Computed properties of MnRhPtNi (Pmmm)

MnRhPtNi was built from FeRhPtNi (Pmmm) by replacing Fe by Mn.

Method
The geometry is from PBEsol (GPAW, 650 eV cutoff) under symmetry constraints. Single-point runs followed with OFR2 (VASP). Values from the machine-learned potential SevenNet-0 and r2SCAN (VASP) follow a separate relaxation.

Computing times, on virtual CPUs of a shared Intel Xeon server
Method | k-points | One run
PBEsol (GPAW) | 10×9×9 | 1.7 min on 8 CPUs
OFR2 (VASP) | 10×9×9 | not given
r2SCAN (VASP) | 10×9×9 | not given
SevenNet-0 | n/a | under 1 s on 1 CPU
PBEsol+DMFT (w2dynamics) | 14×12×12 | not given
One run is the wall time to compute the 4-atom cell from scratch, at fixed geometry with those k-points, plus any analysis of its bands, orbitals and charges, which differs between methods. DMFT's k-points and times are for primitive cells, which can have fewer atoms, and one run covers its bands and all the iterations of its loop.

The formation energy's elemental references include antiferromagnetic fcc Mn. The Fermi velocity is from interpolated bands, which at times puts it 10 to 20% too low. OFR2 is an orbital-free form of r2SCAN, made for metals, which takes the density's Laplacian in place of the kinetic energy density. The density of states is a broadened average over interpolated bands, and can be 20% or more from the value at the Fermi level itself. Bulk MnRhPtNi was computed with parallel spins. At its relaxed geometry under PBEsol, one antiparallel start ends about 75 meV per magnetic atom higher, and no other order was tried.

Properties
Property | PBEsol | SevenNet-0 | OFR2 | r2SCAN
Formation energy (eV/atom) | −0.167 | −0.216 | n/a | n/a
Spin moment per atom (μB) | 0.96 | n/a | 1.04 | 1.26
Volume per atom (Å³) | 12.89 | 13.34 | n/a | n/a
Bulk modulus (GPa) | n/a | 148 | n/a | n/a
Density of states at E_F (states/eV per atom) | 1.08 | n/a | 1.00 | 1.01
Mean Fermi velocity (10⁵ m/s) | 2.9 | n/a | 3.0 | 3.1

It has no band gap in PBEsol. Dynamical mean-field theory (PBEsol+DMFT in w2dynamics; U = 6 eV and J = 0.76 eV on Mn d; U = 8.5 eV and J = 0.93 eV on Ni d; U = 4.5 eV and J = 0.67 eV on Rh d) describes the paramagnet at 600 K. Such results depend on U and J. The paramagnet is a metal whose carriers scatter off the localised d electrons of Mn, so no mass enhancement is given. It has unscreened d moments of up to 3.5 μB.

Stability
At 0 K, SevenNet-0 finds no imaginary vibration in a supercell of 32 atoms.

Structure
The crystal is orthorhombic (Pmmm). Its primitive cell in JSON:
{"lattice_angstrom": [[3.6127, 0.0, 0.0], [0.0, 3.7538, 0.0], [0.0, 0.0, 3.8012]], "species": ["Mn", "Ni", "Rh", "Pt"], "fractional": [[0.0, 0.0, 0.0], [0.0, 0.5, 0.5], [0.5, 0.5, 0.0], [0.5, 0.0, 0.5]]}